Relaxed structures: HfVI6

Biaxial strain was applied to HfVI6 in the (0001) plane. Positive strain is tensile. The atoms and the rest of the lattice relaxed, so that the only stress is the imposed one.

HfVI6 (C2/m), spin-polarized, relaxed in r2SCAN+D3(BJ):
{"group": "C2/m", "cell": {"a": 7.214, "b": 12.497, "c": 6.706, "beta": 90.0}, "sites": [["Hf", "2a", 0, 0, 0], ["I", "4i", 0.1833, 0.5, 0.7482], ["I", "8j", 0.1583, 0.1584, 0.7482], ["V", "2c", 0, 0, 0.5]]}

HfVI6 (C2/m), spin-polarized, relaxed in rVV10:
{"group": "C2/m", "cell": {"a": 7.143, "b": 12.373, "c": 6.692, "beta": 90.01}, "sites": [["Hf", "2a", 0, 0, 0], ["I", "4i", 0.1756, 0.5, 0.7458], ["I", "8j", 0.1621, 0.1622, 0.7459], ["V", "2c", 0, 0, 0.5]]}

HfVI6 (C2/m), -0.75% biaxial strain in the (0001) plane, spin-polarized, relaxed in r2SCAN+D3(BJ):
{"group": "P-31m", "cell": {"a": 7.16, "c": 6.713}, "sites": [["Hf", "1a", 0, 0, 0], ["I", "6k", 0, 0.3187, 0.2518], ["V", "1b", 0, 0, 0.5]]}

HfVI6 (C2/m), -0.75% biaxial strain in the (0001) plane, spin-polarized, relaxed in rVV10:
{"group": "C2/m", "cell": {"a": 7.089, "b": 12.28, "c": 6.706, "beta": 90.01}, "sites": [["Hf", "2a", 0, 0, 0], ["I", "4i", 0.1739, 0.5, 0.7458], ["I", "8j", 0.163, 0.163, 0.7459], ["V", "2c", 0, 0, 0.5]]}

HfVI6 (C2/m), +0.75% biaxial strain in the (0001) plane, spin-polarized, relaxed in r2SCAN+D3(BJ):
{"group": "P-31m", "cell": {"a": 7.268, "c": 6.699}, "sites": [["Hf", "1a", 0, 0, 0], ["I", "6k", 0, 0.3148, 0.2518], ["V", "1b", 0, 0, 0.5]]}

HfVI6 (C2/m), +0.75% biaxial strain in the (0001) plane, spin-polarized, relaxed in rVV10:
{"group": "C2/m", "cell": {"a": 7.197, "b": 12.466, "c": 6.679, "beta": 90.02}, "sites": [["Hf", "2a", 0, 0, 0], ["I", "4i", 0.1774, 0.5, 0.7457], ["I", "8j", 0.1612, 0.1613, 0.7459], ["V", "2c", 0, 0, 0.5]]}

HfVI6 (C2/m), +1.5% biaxial strain in the (0001) plane, spin-polarized, relaxed in r2SCAN+D3(BJ):
{"group": "P-31m", "cell": {"a": 7.322, "c": 6.694}, "sites": [["Hf", "1a", 0, 0, 0], ["I", "6k", 0, 0.3128, 0.2518], ["V", "1b", 0, 0, 0.5]]}

HfVI6 (C2/m), +1.5% biaxial strain in the (0001) plane, spin-polarized, relaxed in rVV10:
{"group": "C2/m", "cell": {"a": 7.25, "b": 12.559, "c": 6.667, "beta": 90.01}, "sites": [["Hf", "2a", 0, 0, 0], ["I", "4i", 0.1792, 0.5, 0.7458], ["I", "8j", 0.1603, 0.1604, 0.7458], ["V", "2c", 0, 0, 0.5]]}

HfVI6 (C2/m), +1.5% biaxial strain in the (0001) plane, other dimensions held, spin-polarized, relaxed in r2SCAN+D3(BJ):
{"group": "P-31m", "cell": {"a": 7.322, "c": 6.705}, "sites": [["Hf", "1a", 0, 0, 0], ["I", "6k", 0, 0.3126, 0.2517], ["V", "1b", 0, 0, 0.5]]}

HfVI6 (C2/m), +1.5% biaxial strain in the (0001) plane, other dimensions held, spin-polarized, relaxed in rVV10:
{"group": "C2/m", "cell": {"a": 7.25, "b": 12.559, "c": 6.692, "beta": 90.01}, "sites": [["Hf", "2a", 0, 0, 0], ["I", "4i", 0.1797, 0.5, 0.7459], ["I", "8j", 0.1601, 0.1602, 0.7459], ["V", "2c", 0, 0, 0.5]]}
